Relaxed structures: HfTaSe2Te2

Sheets with different numbers of (100) layers were taken from layered HfTaSe2Te2, stacked as in the bulk. Indices refer to the conventional cell of the ordered crystal (C2/m). On the hexagonal axes of the simpler crystal in which Hf and Ta aren't told apart, (100) is of the type {0001}. Each sheet stands free in vacuum, and its atoms and in-plane lattice relaxed.

HfTaSe2Te2 (C2/m), relaxed in rVV10:
{"group": "C2/m", "cell": {"a": 27.123, "b": 3.756, "c": 6.52, "beta": 103.83}, "sites": [["Hf", "4i", 0.1361, 0, 0.1356], ["Se", "4i", 0.1935, 0, 0.8516], ["Se", "4i", 0.1942, 0.5, 0.3682], ["Ta", "4i", 0.1338, 0.5, 0.6345], ["Te", "4i", 0.063, 0.5, 0.8927], ["Te", "4i", 0.0636, 0, 0.3996]]}

HfTaSe2Te2 (C2/m), relaxed in r2SCAN+D3(BJ)-ATM:
{"group": "C2/m", "cell": {"a": 27.185, "b": 3.715, "c": 6.454, "beta": 103.62}, "sites": [["Hf", "4i", 0.1361, 0, 0.1357], ["Se", "4i", 0.1919, 0, 0.8494], ["Se", "4i", 0.1928, 0.5, 0.3672], ["Ta", "4i", 0.1337, 0.5, 0.6342], ["Te", "4i", 0.0645, 0.5, 0.8941], ["Te", "4i", 0.0651, 0, 0.4012]]}

A sheet of HfTaSe2Te2 (C2/m), 1 layer, relaxed in r2SCAN+D3(BJ):
6
Lattice="6.4485 0 0 0 3.7126 0 0 0 16.4522" pbc="T T F"
Te 2.166 0 6.543
Te 5.352 1.856 6.529
Hf 0.008 0 8.431
Ta 3.238 1.856 8.361
Se 4.241 0 9.895
Se 1.13 1.856 9.929

A sheet of HfTaSe2Te2 (C2/m), 1 layer, relaxed in rVV10:
6
Lattice="6.5121 0 0 0 3.7503 0 0 0 16.4522" pbc="T T F"
Te 2.188 0 6.509
Te 5.408 1.875 6.495
Hf 0.006 0 8.433
Ta 3.269 1.875 8.364
Se 4.285 0 9.928
Se 1.138 1.875 9.96

A sheet of HfTaSe2Te2 (C2/m), 1 layer, relaxed in r2SCAN+D3(BJ)-ATM:
6
Lattice="6.4524 0 0 0 3.715 0 0 0 16.4522" pbc="T T F"
Te 2.168 0 6.544
Te 5.355 1.857 6.531
Hf 0.007 0 8.431
Ta 3.239 1.857 8.361
Se 4.245 0 9.894
Se 1.131 1.857 9.928

A sheet of HfTaSe2Te2 (C2/m), 2 layers, relaxed in r2SCAN+D3(BJ):
12
Lattice="6.4379 0 0 0 3.7047 0 0 0 22.8454" pbc="T T F"
Te 2.168 0 6.541
Te 5.341 1.852 6.524
Hf 0.006 0 8.421
Ta 3.229 1.852 8.367
Se 4.246 0 9.902
Se 1.131 1.852 9.922
Se 2.105 0 12.923
Se 5.428 1.852 12.943
Hf 3.229 1.852 14.424
Ta 0.007 0 14.478
Te 4.333 0 16.321
Te 1.068 1.852 16.304

A sheet of HfTaSe2Te2 (C2/m), 2 layers, relaxed in rVV10:
12
Lattice="6.5075 0 0 0 3.7471 0 0 0 22.8454" pbc="T T F"
Te 2.19 0 6.498
Te 5.399 1.874 6.479
Hf 0.005 0 8.412
Ta 3.263 1.874 8.361
Se 4.293 0 9.926
Se 1.138 1.874 9.943
Se 2.133 0 12.902
Se 5.485 1.874 12.919
Hf 3.266 1.874 14.434
Ta 0.008 0 14.484
Te 1.081 1.874 16.348
Te 4.379 0 16.366

A sheet of HfTaSe2Te2 (C2/m), 2 layers, relaxed in r2SCAN+D3(BJ)-ATM:
12
Lattice="6.4466 0 0 0 3.7104 0 0 0 22.8454" pbc="T T F"
Te 2.17 0 6.524
Te 5.348 1.855 6.508
Ta 3.233 1.855 8.348
Hf 0.006 0 8.404
Se 4.25 0 9.881
Se 1.132 1.855 9.903
Se 2.109 0 12.942
Se 5.437 1.855 12.964
Hf 3.235 1.855 14.441
Ta 0.008 0 14.497
Te 4.339 0 16.337
Te 1.071 1.855 16.321
